AgCuIn2Bi2 (F222)

The starting structure is that of AgIn2 (I4/mcm), with 1/2 of the In replaced by Bi and 1/2 of the Ag replaced by Cu in one ordered arrangement.

Our DFT code relaxed the cell in r2SCAN, with our DFT code's soft PAW datasets, plane waves to 500 eV, Gaussian smearing of 0.1 eV. A copy was also relaxed with the hybrid HSE06 (our DFT code) and PBEsol (our DFT code).

Computing times, on virtual CPUs of a shared AMD EPYC server
Method | k-points | One run
r2SCAN (our DFT code) | 8×8×8 | 2.2 min on 1 CPU
PBEsol (our DFT code) | 8×8×8 | 65 s on 1 CPU
r2SCAN+SOC (our DFT code) | 8×8×8 | 2.2 min on 2 CPUs
MS0 (VASP) | 8×8×8 | not given
HSE06 (our DFT code) | 7×7×7 | 66 s on 8 CPUs
One run is the wall time to compute the 6-atom cell from scratch, at fixed geometry with those k-points, plus any analysis of its bands, orbitals and charges, which differs between methods.

HSE06 tends to make a metal's bands too wide and its moments too large, so a GGA is often nearer to measurement. The density of states is a broadened average over interpolated bands, and can be 20% or more from the value at the Fermi level itself.

data_AgCuIn2Bi2
_symmetry_space_group_name_H-M 'F222'
_symmetry_Int_Tables_number 22
_cell_length_a 5.623
_cell_length_b 9.856
_cell_length_c 10.235
_cell_angle_alpha 90
_cell_angle_beta 90
_cell_angle_gamma 90
loop_
_atom_site_label
_atom_site_fract_x
_atom_site_fract_y
_atom_site_fract_z
Cu1 0 0 0
Ag1 0 0 0.5
In1 0.25 0.25 0.5843
Bi1 0.25 0.0884 0.25

Property | Method and value
Formation energy (eV/atom) | r2SCAN gives 0.126, HSE06 gives 0.055, PBEsol gives 0.062
Volume per atom (Å³) | r2SCAN gives 23.63, HSE06 gives 23.87, PBEsol gives 22.85
Bulk modulus (GPa) | HSE06 gives 57, PBEsol gives 66
Density of states at E_F (states/eV per atom) | r2SCAN gives 0.37, HSE06 gives 0.31, PBEsol gives 0.38
Highest phonon at Γ (cm⁻¹) | r2SCAN gives 135, HSE06 gives 150, PBEsol gives 147

It has no band gap in r2SCAN. It has none in HSE06 either.

At 0 K, r2SCAN finds no imaginary vibration at the zone centre, though the machine-learned potential PET-MAD-S 1.6 finds it unstable, with imaginary vibration in a supercell of 48 atoms (down to 26i cm⁻¹). In r2SCAN it is unstable against its elements.